Relaxed structures: ScNiZn4

In ScNiZn4, one Sc atom in 4 was replaced by Ta or W. All runs used one cell of 24 atoms, in which the atoms and the lattice relaxed.

ScNiZn4 (Pmma), relaxed in r2SCAN:
{"group": "Pmma", "cell": {"a": 7.067, "b": 3.948, "c": 6.45}, "sites": [["Ni", "2e", 0.25, 0, 0.7719], ["Sc", "2e", 0.25, 0, 0.3879], ["Zn", "2a", 0, 0, 0], ["Zn", "2f", 0.25, 0.5, 0.0476], ["Zn", "4j", 0.0567, 0.5, 0.6882]]}

ScNiZn4 (Pmma), relaxed in PBEsol:
{"group": "Pmma", "cell": {"a": 7.067, "b": 3.903, "c": 6.419}, "sites": [["Ni", "2e", 0.25, 0, 0.7719], ["Sc", "2e", 0.25, 0, 0.3881], ["Zn", "2a", 0, 0, 0], ["Zn", "2f", 0.25, 0.5, 0.049], ["Zn", "4j", 0.0552, 0.5, 0.688]]}

ScNiZn4 (Pmma), relaxed in r2SCAN+SOC:
{"group": "Pmma", "cell": {"a": 7.062, "b": 3.949, "c": 6.452}, "sites": [["Ni", "2e", 0.25, 0, 0.7718], ["Sc", "2e", 0.25, 0, 0.3878], ["Zn", "2a", 0, 0, 0], ["Zn", "2f", 0.25, 0.5, 0.0475], ["Zn", "4j", 0.0568, 0.5, 0.6882]]}

ScNiZn4 (Pmma), relaxed in HSE06:
{"group": "Pmma", "cell": {"a": 7.323, "b": 3.925, "c": 6.474}, "sites": [["Ni", "2e", 0.25, 0, 0.7777], ["Sc", "2e", 0.25, 0, 0.3949], ["Zn", "2a", 0, 0, 0], ["Zn", "2f", 0.25, 0.5, 0.0505], ["Zn", "4j", 0.0566, 0.5, 0.6895]]}

ScNiZn4 (Pmma), relaxed in HISS:
{"group": "Pmma", "cell": {"a": 7.288, "b": 3.915, "c": 6.444}, "sites": [["Ni", "2e", 0.25, 0, 0.7781], ["Sc", "2e", 0.25, 0, 0.395], ["Zn", "2a", 0, 0, 0], ["Zn", "2f", 0.25, 0.5, 0.0489], ["Zn", "4j", 0.0565, 0.5, 0.6904]]}

Ta substituting for Sc in ScNiZn4 (Pmma), 1 in 4, relaxed in r2SCAN:
{"group": "Fmm2", "cell": {"a": 8.039, "b": 13.369, "c": 13.089}, "sites": [["Ni", "4a", 0, 0, 0.5044], ["Ni", "4a", 0, 0, 0.9922], ["Ni", "8c", 0, 0.2434, 0.2556], ["Sc", "4a", 0, 0, 0.1807], ["Sc", "8c", 0, 0.249, 0.5665], ["Ta", "4a", 0, 0, 0.688], ["Zn", "8b", 0.25, 0.25, 0.3972], ["Zn", "8c", 0, 0.1195, 0.3759], ["Zn", "8c", 0, 0.1265, 0.8721], ["Zn", "8d", 0.2437, 0, 0.8513], ["Zn", "16e", 0.2417, 0.1507, 0.7172], ["Zn", "16e", 0.249, 0.0971, 0.0322]]}

Ta substituting for Sc in ScNiZn4 (Pmma), 1 in 4, relaxed in PBEsol:
{"group": "Fmm2", "cell": {"a": 7.978, "b": 13.338, "c": 13.025}, "sites": [["Ni", "4a", 0, 0, 0.5039], ["Ni", "4a", 0, 0, 0.9924], ["Ni", "8c", 0, 0.2438, 0.2551], ["Sc", "4a", 0, 0, 0.181], ["Sc", "8c", 0, 0.249, 0.5663], ["Ta", "4a", 0, 0, 0.6883], ["Zn", "8b", 0.25, 0.25, 0.3979], ["Zn", "8c", 0, 0.1199, 0.3757], ["Zn", "8c", 0, 0.1266, 0.8723], ["Zn", "8d", 0.244, 0, 0.8508], ["Zn", "16e", 0.2423, 0.1504, 0.7171], ["Zn", "16e", 0.249, 0.0976, 0.0324]]}

Ta substituting for Sc in ScNiZn4 (Pmma), 1 in 4, relaxed in HSE06:
{"group": "Fmm2", "cell": {"a": 8.202, "b": 13.29, "c": 13.275}, "sites": [["Ni", "4a", 0, 0, 0.5074], ["Ni", "4a", 0, 0, 0.9927], ["Ni", "8c", 0, 0.2421, 0.2543], ["Sc", "4a", 0, 0, 0.1784], ["Sc", "8c", 0, 0.2474, 0.5689], ["Ta", "4a", 0, 0, 0.6877], ["Zn", "8b", 0.25, 0.25, 0.3963], ["Zn", "8c", 0, 0.1178, 0.3758], ["Zn", "8c", 0, 0.1273, 0.8719], ["Zn", "8d", 0.241, 0, 0.8514], ["Zn", "16e", 0.2405, 0.1503, 0.717], ["Zn", "16e", 0.2487, 0.0972, 0.0321]]}

Ta substituting for Sc in ScNiZn4 (Pmma), 1 in 4, relaxed in HISS:
{"group": "Fmm2", "cell": {"a": 8.169, "b": 13.235, "c": 13.215}, "sites": [["Ni", "4a", 0, 0, 0.506], ["Ni", "4a", 0, 0, 0.9926], ["Ni", "8c", 0, 0.2425, 0.2546], ["Sc", "4a", 0, 0, 0.1784], ["Sc", "8c", 0, 0.2474, 0.5692], ["Ta", "4a", 0, 0, 0.6874], ["Zn", "8b", 0.25, 0.25, 0.3955], ["Zn", "8c", 0, 0.1182, 0.3755], ["Zn", "8c", 0, 0.127, 0.8719], ["Zn", "8d", 0.2414, 0, 0.8523], ["Zn", "16e", 0.2405, 0.15, 0.7175], ["Zn", "16e", 0.2492, 0.0972, 0.0318]]}

W substituting for Sc in ScNiZn4 (Pmma), 1 in 4, relaxed in r2SCAN:
{"group": "Fmm2", "cell": {"a": 8.078, "b": 13.131, "c": 13.147}, "sites": [["Ni", "4a", 0, 0, 0.2312], ["Ni", "4a", 0, 0, 0.7605], ["Ni", "8c", 0, 0.2358, 0.4948], ["Sc", "4a", 0, 0, 0.5717], ["Sc", "8c", 0, 0.2485, 0.1842], ["W", "4a", 0, 0, 0.0534], ["Zn", "8b", 0.25, 0.25, 0.3537], ["Zn", "8c", 0, 0.1128, 0.3704], ["Zn", "8c", 0, 0.1296, 0.8803], ["Zn", "8d", 0.2389, 0, 0.8998], ["Zn", "16e", 0.2359, 0.1496, 0.0347], ["Zn", "16e", 0.2467, 0.098, 0.7195]]}

W substituting for Sc in ScNiZn4 (Pmma), 1 in 4, relaxed in PBEsol:
{"group": "Fmm2", "cell": {"a": 8.023, "b": 13.089, "c": 13.087}, "sites": [["Ni", "4a", 0, 0, 0.5182], ["Ni", "4a", 0, 0, 0.9898], ["Ni", "8c", 0, 0.2359, 0.2545], ["Sc", "4a", 0, 0, 0.1787], ["Sc", "8c", 0, 0.2482, 0.5657], ["W", "4a", 0, 0, 0.697], ["Zn", "8b", 0.25, 0.25, 0.3967], ["Zn", "8c", 0, 0.1132, 0.3795], ["Zn", "8c", 0, 0.1297, 0.8697], ["Zn", "8d", 0.239, 0, 0.8499], ["Zn", "16e", 0.2362, 0.1494, 0.7152], ["Zn", "16e", 0.2465, 0.0984, 0.0309]]}

W substituting for Sc in ScNiZn4 (Pmma), 1 in 4, relaxed in r2SCAN+SOC:
{"group": "Fmm2", "cell": {"a": 8.066, "b": 13.165, "c": 13.134}, "sites": [["Ni", "4a", 0, 0, 0.5181], ["Ni", "4a", 0, 0, 0.9894], ["Ni", "8c", 0, 0.236, 0.2554], ["Sc", "4a", 0, 0, 0.1784], ["Sc", "8c", 0, 0.2487, 0.5657], ["W", "4a", 0, 0, 0.6965], ["Zn", "8b", 0.25, 0.25, 0.3964], ["Zn", "8c", 0, 0.1131, 0.3795], ["Zn", "8c", 0, 0.1294, 0.8696], ["Zn", "8d", 0.2391, 0, 0.8502], ["Zn", "16e", 0.236, 0.1496, 0.7154], ["Zn", "16e", 0.2468, 0.0979, 0.0305]]}

W substituting for Sc in ScNiZn4 (Pmma), 1 in 4, relaxed in HSE06:
{"group": "Fmm2", "cell": {"a": 8.226, "b": 13.069, "c": 13.325}, "sites": [["Ni", "4a", 0, 0, 0.2285], ["Ni", "4a", 0, 0, 0.7598], ["Ni", "8c", 0, 0.2351, 0.4965], ["Sc", "4a", 0, 0, 0.5742], ["Sc", "8c", 0, 0.2482, 0.1823], ["W", "4a", 0, 0, 0.0538], ["Zn", "8b", 0.25, 0.25, 0.354], ["Zn", "8c", 0, 0.1121, 0.3702], ["Zn", "8c", 0, 0.1302, 0.8805], ["Zn", "8d", 0.2366, 0, 0.8996], ["Zn", "16e", 0.2351, 0.1488, 0.0349], ["Zn", "16e", 0.2469, 0.0981, 0.7194]]}

W substituting for Sc in ScNiZn4 (Pmma), 1 in 4, relaxed in HISS:
{"group": "Fmm2", "cell": {"a": 8.204, "b": 12.973, "c": 13.281}, "sites": [["Ni", "4a", 0, 0, 0.2299], ["Ni", "4a", 0, 0, 0.7596], ["Ni", "8c", 0, 0.2358, 0.4965], ["Sc", "4a", 0, 0, 0.5742], ["Sc", "8c", 0, 0.2481, 0.1822], ["W", "4a", 0, 0, 0.0548], ["Zn", "8b", 0.25, 0.25, 0.3548], ["Zn", "8c", 0, 0.1128, 0.3706], ["Zn", "8c", 0, 0.1298, 0.8804], ["Zn", "8d", 0.2371, 0, 0.8984], ["Zn", "16e", 0.2352, 0.1483, 0.0344], ["Zn", "16e", 0.2473, 0.0982, 0.7194]]}
